Relaxed structures: AlGa3P4

Biaxial strain was applied to AlGa3P4 in the (001) plane. Positive strain is tensile. The atoms and the rest of the lattice relaxed, so that the only stress is the imposed one.

AlGa3P4 (P-43m), -3% biaxial strain in the (001) plane, relaxed in PBEsol (VASP):
{"group": "P-42m", "cell": {"a": 5.282, "c": 5.594}, "sites": [["Al", "1a", 0, 0, 0], ["Ga", "1d", 0.5, 0.5, 0], ["Ga", "2f", 0, 0.5, 0.5], ["P", "4n", 0.2501, 0.2501, 0.2507]]}

AlGa3P4 (P-43m), -1.5% biaxial strain in the (001) plane, relaxed in PBEsol (VASP):
{"group": "P-42m", "cell": {"a": 5.364, "c": 5.52}, "sites": [["Al", "1a", 0, 0, 0], ["Ga", "1d", 0.5, 0.5, 0], ["Ga", "2f", 0, 0.5, 0.5], ["P", "4n", 0.2502, 0.2502, 0.2505]]}

AlGa3P4 (P-43m), +1.5% biaxial strain in the (001) plane, relaxed in PBEsol (VASP):
{"group": "P-42m", "cell": {"a": 5.527, "c": 5.369}, "sites": [["Al", "1a", 0, 0, 0], ["Ga", "1d", 0.5, 0.5, 0], ["Ga", "2f", 0, 0.5, 0.5], ["P", "4n", 0.2503, 0.2503, 0.25]]}

AlGa3P4 (P-43m), +3% biaxial strain in the (001) plane, relaxed in PBEsol (VASP):
{"group": "P-42m", "cell": {"a": 5.609, "c": 5.289}, "sites": [["Al", "1a", 0, 0, 0], ["Ga", "1d", 0.5, 0.5, 0], ["Ga", "2f", 0, 0.5, 0.5], ["P", "4n", 0.2504, 0.2504, 0.2498]]}

AlGa3P4 (P-43m), +3% biaxial strain in the (001) plane, other dimensions held, relaxed in PBEsol (VASP):
{"group": "P-42m", "cell": {"a": 5.609, "c": 5.446}, "sites": [["Al", "1a", 0, 0, 0], ["Ga", "1d", 0.5, 0.5, 0], ["Ga", "2f", 0, 0.5, 0.5], ["P", "4n", 0.2502, 0.2502, 0.2499]]}
